Relaxed structures: Ta2Si3C5

In Ta2Si3C5, one C atom in 15 (site 2 of 5) was replaced by N, P or As. All runs used one cell of 30 atoms, in which the atoms and the lattice relaxed.

Ta2Si3C5 (Cm), relaxed in PBE (VASP):
{"group": "Cm", "cell": {"a": 5.55, "b": 3.204, "c": 13.673, "beta": 97.79}, "sites": [["C", "2a", 0.0014, 0, 0.0023], ["C", "2a", 0.0927, 0.5, 0.7785], ["C", "2a", 0.1357, 0, 0.4082], ["C", "2a", 0.3645, 0.5, 0.5937], ["C", "2a", 0.4083, 0, 0.2245], ["Si", "2a", 0.1831, 0, 0.55], ["Si", "2a", 0.4118, 0.5, 0.7357], ["Si", "2a", 0.4542, 0, 0.3636], ["Ta", "2a", 0.052, 0, 0.1552], ["Ta", "2a", 0.1464, 0.5, 0.9382]]}

N substituting for C (site 2 of 5) in Ta2Si3C5 (Cm), 1 in 15, relaxed in PBE (VASP):
30
Lattice="-4.7703 -2.7541 -0.0024 0.0002 -5.5086 -0.0012 1.5951 0.9209 13.6479" pbc="T T T"
Ta -3.18 -3.672 0.785
Ta -1.59 -0.918 0.786
Ta 0.001 -3.672 0.932
C -3.176 -3.67 3.026
C -1.586 -0.916 3.027
N 0.004 -3.67 3.127
Si -3.157 -5.495 3.64
Si -1.605 -2.741 3.641
Si 0.004 -0.02 3.643
C -3.185 -5.511 5.541
C 0.003 -5.497 5.542
C -1.579 -2.757 5.542
Si -1.588 -4.59 6.153
Si -3.176 -1.836 6.153
Si 0.003 -1.833 6.154
C -1.59 -4.591 8.062
C -3.176 -1.837 8.062
C 0.001 -1.832 8.063
Si -3.178 -3.672 8.681
Si 0.002 -3.671 8.678
Si -1.589 -0.917 8.682
C -3.179 -3.667 10.558
C -0.002 -3.674 10.555
C -1.584 -0.92 10.559
Ta -1.586 -4.588 11.519
Ta -3.18 -1.839 11.52
Ta -0.002 -1.835 11.521
C -3.174 -7.287 13.584
C -1.63 -4.613 13.583
C 0.053 -1.86 13.586

P substituting for C (site 2 of 5) in Ta2Si3C5 (Cm), 1 in 15, relaxed in PBE (VASP):
30
Lattice="-4.835 -2.7915 -0.0011 0.0003 -5.5834 -0.0005 1.6139 0.9318 13.7946" pbc="T T T"
Ta -0.001 -3.723 0.32
Ta -1.614 -6.514 0.902
Ta -3.224 -3.724 0.902
P 0.003 -3.72 2.846
C -3.22 -3.72 3.127
C -1.609 -0.929 3.128
Si -3.059 -5.489 3.765
Si -1.77 -2.697 3.766
Si 0.003 -0.184 3.767
C -3.213 -5.577 5.667
C -1.618 -2.786 5.67
C 0.002 -0.009 5.671
Si -3.226 -7.439 6.273
Si -1.606 -4.65 6.274
Si 0.003 -1.866 6.274
C -3.225 -7.439 8.181
C -1.608 -4.651 8.182
C 0.004 -1.866 8.182
Si -3.222 -3.717 8.794
Si -0.002 -3.723 8.8
Si -1.606 -0.932 8.795
C -3.224 -3.717 10.67
C -0.002 -3.724 10.676
C -1.608 -0.934 10.67
Ta -3.222 -7.41 11.613
Ta -1.644 -4.672 11.611
Ta 0.031 -1.878 11.614
C -1.47 -4.571 13.697
C -3.222 -2.022 13.702
C -0.139 -1.78 13.703

As substituting for C (site 2 of 5) in Ta2Si3C5 (Cm), 1 in 15, relaxed in PBE (VASP):
30
Lattice="-4.8526 -2.8017 0.0008 -0.0002 -5.603 0.0004 1.6158 0.9329 13.8265" pbc="T T T"
Ta -0.002 -3.736 0.202
Ta -3.236 -3.736 0.903
Ta -1.618 -0.934 0.903
As -0.001 -3.736 2.806
C -3.236 -3.736 3.148
C -1.618 -0.935 3.148
Si -3.036 -5.488 3.797
Si -1.818 -2.687 3.797
Si -0.001 -0.231 3.797
C -3.224 -5.597 5.695
C -1.63 -2.795 5.697
C -0.001 -0.014 5.697
Si -3.242 -7.466 6.302
Si -1.614 -4.667 6.301
Si 0.001 -1.875 6.301
C -3.241 -7.465 8.208
C -1.615 -4.668 8.208
C 0.002 -1.875 8.207
Si -3.235 -3.73 8.82
Si -0.005 -3.738 8.827
Si -1.613 -0.937 8.819
C -3.235 -3.722 10.694
C -0.013 -3.743 10.702
C -1.606 -0.941 10.694
Ta -3.234 -7.417 11.633
Ta -1.668 -4.698 11.635
Ta 0.047 -1.894 11.632
C -1.459 -4.578 13.739
C -3.238 -2.057 13.737
C -0.165 -1.776 13.736
